Relaxed structures: La4CoAg2

Hydrostatic pressure was applied to La4CoAg2. The atoms and the lattice relaxed at each pressure.

La4CoAg2 (C2/m), at 2 GPa, relaxed in PBEsol:
{"group": "C2/m", "cell": {"a": 12.015, "b": 5.034, "c": 6.157, "beta": 108.82}, "sites": [["Ag", "4i", 0.219, 0, 0.3213], ["Co", "2a", 0, 0, 0], ["La", "4i", 0.0563, 0.5, 0.2646], ["La", "4i", 0.1457, 0, 0.7815]]}

La4CoAg2 (C2/m), at 4 GPa, relaxed in PBEsol:
{"group": "C2/m", "cell": {"a": 11.283, "b": 5.043, "c": 6.257, "beta": 110.74}, "sites": [["Ag", "4i", 0.2215, 0, 0.328], ["Co", "2a", 0, 0, 0], ["La", "4i", 0.0349, 0.5, 0.2472], ["La", "4i", 0.1495, 0, 0.7812]]}

La4CoAg2 (C2/m), at 6 GPa, relaxed in PBEsol:
{"group": "C2/m", "cell": {"a": 11.143, "b": 4.989, "c": 6.229, "beta": 111.1}, "sites": [["Ag", "4i", 0.2219, 0, 0.3312], ["Co", "2a", 0, 0, 0], ["La", "4i", 0.0306, 0.5, 0.246], ["La", "4i", 0.1503, 0, 0.7807]]}

La4CoAg2 (C2/m), at 6 GPa, relaxed in HSE06:
{"group": "C2/m", "cell": {"a": 11.405, "b": 5.099, "c": 6.297, "beta": 110.19}, "sites": [["Ag", "4i", 0.2219, 0, 0.3253], ["Co", "2a", 0, 0, 0], ["La", "4i", 0.038, 0.5, 0.245], ["La", "4i", 0.148, 0, 0.7834]]}

La4CoAg2 (C2/m), at 8 GPa, relaxed in PBEsol:
{"group": "C2/m", "cell": {"a": 11.06, "b": 4.92, "c": 6.216, "beta": 111.69}, "sites": [["Ag", "4i", 0.2215, 0, 0.3357], ["Co", "2a", 0, 0, 0], ["La", "4i", 0.0258, 0.5, 0.2448], ["La", "4i", 0.1516, 0, 0.7809]]}

La4CoAg2 (C2/m), at 8 GPa, relaxed in HSE06:
{"group": "C2/m", "cell": {"a": 11.24, "b": 5.048, "c": 6.27, "beta": 110.46}, "sites": [["Ag", "4i", 0.222, 0, 0.3283], ["Co", "2a", 0, 0, 0], ["La", "4i", 0.0338, 0.5, 0.2435], ["La", "4i", 0.1489, 0, 0.7831]]}
